Relaxed structures: Mg3HgS4

In Mg3HgS4, one Mg atom in 12 (site 2 of 2) was replaced by Ga, Ag or Bi. All runs used one cell of 32 atoms, in which the atoms and the lattice relaxed.

Mg3HgS4 (Pmn21), relaxed in r2SCAN:
{"group": "Pmn2_1", "cell": {"a": 8.113, "b": 7.026, "c": 6.584}, "sites": [["Hg", "2a", 0, 0.8333, 0.4982], ["Mg", "2a", 0, 0.1683, 0.0004], ["Mg", "4b", 0.25, 0.3338, 0.501], ["S", "2a", 0, 0.1791, 0.6281], ["S", "2a", 0, 0.8351, 0.107], ["S", "4b", 0.2412, 0.3389, 0.1286]]}

Mg3HgS4 (Pmn21), relaxed in PBEsol:
{"group": "Pmn2_1", "cell": {"a": 8.087, "b": 7.005, "c": 6.552}, "sites": [["Hg", "2a", 0, 0.8332, 0.4985], ["Mg", "2a", 0, 0.1674, 0.0008], ["Mg", "4b", 0.2498, 0.3336, 0.5012], ["S", "2a", 0, 0.1766, 0.6271], ["S", "2a", 0, 0.8343, 0.1094], ["S", "4b", 0.2427, 0.3379, 0.1274]]}

Ga substituting for Mg (site 2 of 2) in Mg3HgS4 (Pmn21), 1 in 12, relaxed in r2SCAN:
32
Lattice="-0.0091 7.048 6.5922 0.0007 -7.0578 6.6027 8.1017 -0.0105 6.5923" pbc="T T T"
Hg 0 1.198 3.231
S 1.923 -2.442 5.689
S 3.921 1.317 5.807
S 0.112 1.204 5.916
Mg 2.015 -4.714 6.574
Hg 4.04 -1.297 6.634
Mg 0.056 -1.197 6.609
Ga 2.016 2.364 6.591
S 2.074 2.385 8.908
S 2.111 -4.655 9.022
S 5.975 2.398 9.036
S 0.02 -1.284 9.053
S 8.095 -1.281 9.061
S 4.031 -1.172 9.241
S 4.053 5.91 9.23
Mg 2.026 4.699 9.842
Mg 4.018 -5.857 9.918
Mg 2.021 -2.39 9.912
Mg 6.069 -2.365 9.906
Mg 4.037 1.179 9.854
Mg 6.079 4.696 9.878
S 6.203 -2.395 12.348
S 4.052 1.304 12.3
S 6.189 4.634 12.32
S 1.945 -2.522 12.401
S 8.076 -5.939 12.521
Mg 6.054 -4.681 13.196
Hg 4.111 -1.138 13.218
Mg 6.087 2.361 13.186
Mg 8.092 5.823 13.215
S 5.958 2.386 15.638
Hg 8.033 1.143 16.526

Ga substituting for Mg (site 2 of 2) in Mg3HgS4 (Pmn21), 1 in 12, relaxed in PBEsol:
32
Lattice="-0.0069 7.0233 6.5641 -0.0007 -7.0313 6.5726 8.071 -0.0076 6.5637" pbc="T T T"
Hg 0.002 1.192 3.232
S 1.939 -2.415 5.678
S 3.913 1.28 5.79
S 0.103 1.207 5.864
Mg 2.01 -4.694 6.547
Hg 4.028 -1.263 6.595
Mg 0.049 -1.183 6.574
Ga 2.008 2.355 6.565
Mg -0.004 5.824 6.59
S 2.047 2.363 8.89
S 2.089 -4.644 8.992
S 0.016 -1.258 9.018
S 8.066 -1.256 9.028
S 5.966 2.382 9.006
S 4.017 -1.173 9.164
S 4.037 5.881 9.161
Mg 4.022 1.167 9.812
Mg 2.019 4.679 9.803
Mg 6.057 4.68 9.835
Mg 4.005 -5.843 9.871
Mg 2.012 -2.374 9.866
Mg 6.047 -2.355 9.857
S 6.155 -2.374 12.3
S 4.037 1.27 12.257
S 6.146 4.635 12.278
S 8.047 -5.902 12.444
S 1.965 -2.489 12.354
Mg 6.03 -4.664 13.137
Mg 6.061 2.354 13.129
Hg 4.086 -1.137 13.16
S 5.953 2.369 15.579
Hg 8.013 1.142 16.453

Ag substituting for Mg (site 2 of 2) in Mg3HgS4 (Pmn21), 1 in 12, spin-polarized, relaxed in r2SCAN:
32
Lattice="-0.011 6.8934 6.5429 0.0041 -7.0162 6.6762 8.1774 -0.07 6.6053" pbc="T T T"
S 0.018 -1.305 2.47
Hg 0.017 1.141 3.33
S 4.153 1.252 5.742
S 1.981 -2.378 5.779
S 0.01 -5.874 5.983
Mg 2.047 -4.685 6.626
Mg 0.013 -1.18 6.621
Hg 4.09 -1.13 6.613
Ag 2.036 2.308 6.623
Mg -0.009 5.693 6.559
S 2.112 -4.722 9.08
S 2.101 2.154 9.117
S 6.061 2.23 9.052
S 4.065 5.682 9.144
S 4.111 -1.283 9.184
Mg 2.04 -2.407 9.848
Mg 6.15 -2.427 9.931
Mg 4.107 1.038 9.915
Mg 2.033 4.498 9.859
Mg 6.117 4.532 9.862
Mg 4.079 -5.872 9.966
S 1.974 -2.437 12.289
S 6.173 4.502 12.316
S 6.22 -2.446 12.387
S 4.069 1.112 12.366
S 8.108 1.092 12.492
Hg 4.073 -1.319 13.245
Mg 6.076 2.225 13.205
Mg 6.18 -4.733 13.282
S 8.152 -1.431 15.665
S 6.051 2.17 15.654
Hg 8.143 0.986 16.563

Ag substituting for Mg (site 2 of 2) in Mg3HgS4 (Pmn21), 1 in 12, spin-polarized, relaxed in PBEsol:
32
Lattice="-0.0122 6.8594 6.498 0.0017 -6.9959 6.6454 8.1421 -0.0762 6.5652" pbc="T T T"
S 0.015 -1.285 2.466
Hg 0.012 1.133 3.315
S 1.987 -2.368 5.748
S 4.103 1.235 5.731
S 0.003 -5.858 5.941
Mg 0.001 5.662 6.514
Mg 2.034 -4.672 6.586
Mg 0.021 -1.162 6.577
Hg 4.082 -1.136 6.566
Ag 2.029 2.303 6.601
S 2.083 -4.723 9.034
S 2.071 2.124 9.049
S 6.045 2.203 9.002
S 4.091 -1.299 9.111
S 4.045 5.648 9.066
Mg 2.028 -2.411 9.797
Mg 4.085 1.016 9.843
Mg 2.022 4.467 9.788
Mg 6.088 4.505 9.793
Mg 4.05 -5.863 9.925
Mg 6.123 -2.427 9.879
S 1.983 -2.455 12.235
S 6.138 4.474 12.243
S 6.185 -2.436 12.33
S 4.05 1.082 12.291
S 8.098 1.1 12.41
Mg 6.053 2.198 13.129
Mg 6.141 -4.727 13.204
Hg 4.05 -1.319 13.161
S 8.115 -1.43 15.577
S 6.03 2.133 15.576
Hg 8.104 0.957 16.467

Bi substituting for Mg (site 2 of 2) in Mg3HgS4 (Pmn21), 1 in 12, spin-polarized, relaxed in r2SCAN:
32
Lattice="-0.016 7.083 6.6379 -0.0154 -7.1038 6.6599 8.157 -0.0107 6.6296" pbc="T T T"
S 4.356 1.006 5.609
S 1.925 -2.407 5.852
Mg 2.012 -4.731 6.669
Hg 4.103 -1.355 6.671
Bi 2.536 2.651 6.766
S 2.048 -4.709 9.144
S 8.144 -1.31 9.096
S 5.987 2.362 9.087
S 4.066 -1.177 9.229
S 4.019 5.861 9.203
S 2.014 2.338 9.409
Mg 4.05 -5.95 9.838
Mg 1.98 -2.347 9.844
Mg 6.099 -2.396 9.93
Mg 6.061 4.673 9.927
Mg 4.075 1.154 10.044
Hg 8.093 1.152 10.022
Mg 1.986 4.727 10.035
S 1.926 -2.051 12.275
S 6.129 -2.464 12.393
S 6.209 4.63 12.389
S 8.054 1.072 12.528
S 4.06 1.309 12.486
S 8.135 -5.909 12.614
Mg 8.07 -1.22 13.248
Mg 6.105 -4.749 13.297
Hg 4.144 -1.122 13.291
Mg 6.14 2.334 13.259
Mg 8.079 5.941 13.287
S 8.051 -1.31 15.708
S 6 2.383 15.714
Hg 7.982 1.066 16.682

Bi substituting for Mg (site 2 of 2) in Mg3HgS4 (Pmn21), 1 in 12, spin-polarized, relaxed in PBEsol:
32
Lattice="-0.0168 7.0512 6.6056 -0.017 -7.0731 6.6288 8.1164 -0.0109 6.5965" pbc="T T T"
S 4.318 0.991 5.584
S 1.922 -2.394 5.835
Mg 2.014 -4.721 6.624
Hg 4.084 -1.345 6.631
Bi 2.518 2.633 6.746
S 5.96 2.344 9.049
S 2.019 -4.699 9.092
S 8.103 -1.284 9.063
S 3.996 5.831 9.149
S 4.04 -1.178 9.166
S 1.989 2.318 9.374
Mg 4.023 -5.922 9.78
Mg 1.962 -2.344 9.778
Mg 6.066 -2.382 9.879
Mg 6.03 4.654 9.879
Mg 4.052 1.137 10.001
Hg 8.042 1.15 9.955
Mg 1.976 4.706 9.991
S 1.904 -2.055 12.211
S 6.099 -2.429 12.336
S 6.166 4.605 12.337
S 4.057 1.262 12.44
S 8.083 -5.877 12.547
S 8.096 1.118 12.463
Mg 6.057 -4.713 13.23
Hg 4.093 -1.164 13.234
Mg 8.039 -1.183 13.18
Mg 6.129 2.31 13.197
Mg 8.027 5.921 13.225
S 8.003 -1.285 15.634
S 5.98 2.367 15.646
Hg 7.939 1.061 16.612
